Relaxed structures: MgSn3O4

Shear strain was applied to MgSn3O4 between [110] and [001]. The strain is the decrease of the right angle between them, in hundredths of a radian. Indices refer to the conventional cell of the ordered crystal (I4mm). Only the atoms relaxed in the strained cells.

MgSn3O4 (I4mm), relaxed in r2SCAN+D3(BJ) (VASP):
{"group": "I4mm", "cell": {"a": 3.816, "c": 18.696}, "sites": [["Mg", "2a", 0, 0, 0.9082], ["O", "4b", 0, 0.5, 0.126], ["O", "4b", 0, 0.5, 0.3784], ["Sn", "2a", 0, 0, 0.0692], ["Sn", "2a", 0, 0, 0.3219], ["Sn", "2a", 0, 0, 0.692]]}

MgSn3O4 (I4mm), +1.2% shear strain between [110] and [001], relaxed in r2SCAN+D3(BJ) (VASP):
{"group": "Cm", "cell": {"a": 5.396, "b": 5.396, "c": 9.697, "beta": 105.47}, "sites": [["Mg", "2a", 0.0955, 0, 0.6837], ["O", "4b", 0.1215, 0.2503, 0.248], ["O", "4b", 0.3742, 0.2499, 0.7432], ["Sn", "2a", 0.1785, 0.5, 0.8562], ["Sn", "2a", 0.3084, 0, 0.116], ["Sn", "2a", 0.4263, 0.5, 0.3616]]}

MgSn3O4 (I4mm), +1.2% shear strain between [110] and [001], relaxed in rev-vdW-DF2 (VASP):
{"group": "Cm", "cell": {"a": 5.459, "b": 5.458, "c": 9.825, "beta": 105.44}, "sites": [["Mg", "2a", 0.0954, 0, 0.6848], ["O", "4b", 0.1221, 0.2503, 0.248], ["O", "4b", 0.373, 0.2498, 0.7418], ["Sn", "2a", 0.1777, 0.5, 0.8554], ["Sn", "2a", 0.3097, 0, 0.1179], ["Sn", "2a", 0.4271, 0.5, 0.3622]]}

MgSn3O4 (I4mm), +2.4% shear strain between [110] and [001], relaxed in r2SCAN+D3(BJ) (VASP):
{"group": "Cm", "cell": {"a": 5.396, "b": 5.396, "c": 9.666, "beta": 104.83}, "sites": [["Mg", "2a", 0.4018, 0.5, 0.3163], ["O", "4b", 0.124, 0.2504, 0.2568], ["O", "4b", 0.3802, 0.2494, 0.7519], ["Sn", "2a", 0.0775, 0, 0.6383], ["Sn", "2a", 0.1905, 0.5, 0.884], ["Sn", "2a", 0.3217, 0, 0.1438]]}

MgSn3O4 (I4mm), +2.4% shear strain between [110] and [001], relaxed in rev-vdW-DF2 (VASP):
{"group": "Cm", "cell": {"a": 5.459, "b": 5.458, "c": 9.794, "beta": 104.8}, "sites": [["Mg", "2a", 0.4006, 0.5, 0.3153], ["O", "4b", 0.1239, 0.2504, 0.2582], ["O", "4b", 0.3809, 0.2494, 0.752], ["Sn", "2a", 0.078, 0, 0.6377], ["Sn", "2a", 0.1905, 0.5, 0.8821], ["Sn", "2a", 0.3214, 0, 0.1446]]}

MgSn3O4 (I4mm), +3.6% shear strain between [110] and [001], relaxed in r2SCAN+D3(BJ) (VASP):
{"group": "Cm", "cell": {"a": 5.397, "b": 5.396, "c": 9.636, "beta": 104.19}, "sites": [["Mg", "2a", 0.3993, 0.5, 0.3164], ["O", "4b", 0.1223, 0.2506, 0.2569], ["O", "4b", 0.3818, 0.249, 0.7518], ["Sn", "2a", 0.0812, 0, 0.6382], ["Sn", "2a", 0.1892, 0.5, 0.8839], ["Sn", "2a", 0.322, 0, 0.1439]]}

MgSn3O4 (I4mm), +3.6% shear strain between [110] and [001], relaxed in rev-vdW-DF2 (VASP):
{"group": "Cm", "cell": {"a": 5.459, "b": 5.458, "c": 9.763, "beta": 104.16}, "sites": [["Mg", "2a", 0.3978, 0.5, 0.3154], ["O", "4b", 0.1221, 0.2505, 0.2584], ["O", "4b", 0.3825, 0.2491, 0.7518], ["Sn", "2a", 0.0819, 0, 0.6375], ["Sn", "2a", 0.1896, 0.5, 0.8819], ["Sn", "2a", 0.3215, 0, 0.1447]]}
